Relaxed structures: Ga3Al2P5

Films of Ga3Al2P5 with (010) faces were cut to different thicknesses. Each has the bulk's composition, and bare surfaces. Indices refer to the conventional cell of the ordered crystal (Cm). On the cubic axes of the simpler crystal in which Al and Ga aren't told apart, (010) is of the type {110}. The in-plane lattice was held at the bulk's, and all atoms relaxed.

Ga3Al2P5 (Cm), relaxed in LDA (Quantum ESPRESSO):
{"group": "Cm", "cell": {"a": 12.682, "b": 3.825, "c": 9.366, "beta": 119.52}, "sites": [["Al", "2a", 0.1005, 0.5, 0.4009], ["Al", "2a", 0.4999, 0.5, 0.9993], ["Ga", "2a", 0.1999, 0, 0.8006], ["Ga", "2a", 0.3, 0.5, 0.2], ["Ga", "2a", 0.4, 0, 0.5993], ["P", "2a", 0.1002, 0.5, 0.15], ["P", "2a", 0.2007, 0, 0.5515], ["P", "2a", 0.2996, 0.5, 0.9502], ["P", "2a", 0.3996, 0, 0.3496], ["P", "2a", 0.4997, 0.5, 0.7487]]}

The (010) surface of Ga3Al2P5 (Cm), 3.8 Å film, relaxed in LDA (Quantum ESPRESSO):
20
Lattice="11.4685 0.0001 0 -2.5463 9.0133 0 0 0 14.9153" pbc="T T F"
P 7.842 1.283 6.314
P 2.763 3.084 6.325
P 9.104 4.874 6.308
P 4.031 6.692 6.318
P -1.06 8.495 6.265
Ga 2.988 0.961 7.187
Ga 9.359 2.768 7.199
Al 4.264 4.586 7.243
Al -0.856 6.388 7.195
Ga 5.54 8.188 7.204
Al 11.272 0.079 7.672
Al 6.151 1.882 7.72
Ga 1.079 3.682 7.711
Ga 7.449 5.467 7.729
Ga 2.352 7.275 7.716
P 4.643 0.367 8.607
P -0.43 2.186 8.597
P 0.834 5.789 8.602
P 7.224 7.591 8.591
P 5.947 3.989 8.651

The (010) surface of Ga3Al2P5 (Cm), 5.7 Å film, relaxed in LDA (Quantum ESPRESSO):
30
Lattice="11.4685 0.0001 0 -2.5463 9.0133 0 0 0 16.8306" pbc="T T F"
P 7.645 1.354 6.309
P 2.533 3.152 6.297
P 8.902 4.954 6.299
P 3.806 6.776 6.297
P -1.276 8.567 6.305
Al 4.273 4.577 6.844
Ga 2.996 0.969 6.852
Ga 9.371 2.774 6.859
Al -0.822 6.37 6.852
Ga 5.541 8.177 6.86
P 4.636 0.388 8.415
Al 6.59 1.726 8.415
P -0.454 2.193 8.415
Ga 1.498 3.522 8.415
P 5.913 3.999 8.415
Ga 7.866 5.338 8.415
P 0.828 5.786 8.415
Ga 2.768 7.137 8.415
P 7.192 7.597 8.415
Al -2.32 8.934 8.415
Ga 2.996 0.969 9.979
Ga 9.371 2.774 9.971
Al 4.273 4.577 9.987
Al -0.822 6.37 9.979
Ga 5.541 8.177 9.971
P 7.645 1.354 10.522
P 2.533 3.152 10.533
P 8.902 4.954 10.532
P 3.806 6.776 10.534
P -1.276 8.567 10.525

The (010) surface of Ga3Al2P5 (Cm), 7.7 Å film, relaxed in LDA (Quantum ESPRESSO):
40
Lattice="11.4685 0.0001 0 -2.5463 9.0133 0 0 0 18.7458" pbc="T T F"
P 7.654 1.352 6.29
P 2.525 3.155 6.302
P 8.891 4.953 6.299
P 3.802 6.779 6.293
P -1.27 8.569 6.275
Ga 2.947 0.986 6.947
Ga 9.324 2.791 6.954
Al 4.211 4.6 6.958
Al -0.885 6.391 6.952
Ga 5.494 8.194 6.952
Al 6.512 1.755 8.296
Ga 1.402 3.558 8.32
Ga 7.772 5.363 8.319
Ga 2.674 7.168 8.313
Al -2.406 8.967 8.283
P 4.585 0.409 8.457
P -0.512 2.21 8.465
P 5.856 4.012 8.475
P 0.763 5.811 8.467
P 7.138 7.617 8.454
P 7.771 1.305 10.279
P 2.677 3.111 10.291
P 9.046 4.915 10.288
P 3.95 6.716 10.281
P -1.151 8.519 10.271
Ga 3.311 0.856 10.426
Ga 9.682 2.662 10.433
Al -0.495 6.262 10.45
Ga 5.863 8.065 10.426
Al 4.602 4.46 10.463
Al 11.219 0.094 11.788
Al 6.122 1.885 11.794
Ga 1.033 3.687 11.794
Ga 7.408 5.492 11.799
Ga 2.317 7.298 11.791
P 4.43 0.446 12.447
P 6.986 7.662 12.444
P 10.809 2.273 12.453
P 5.737 4.063 12.471
P 0.646 5.859 12.456
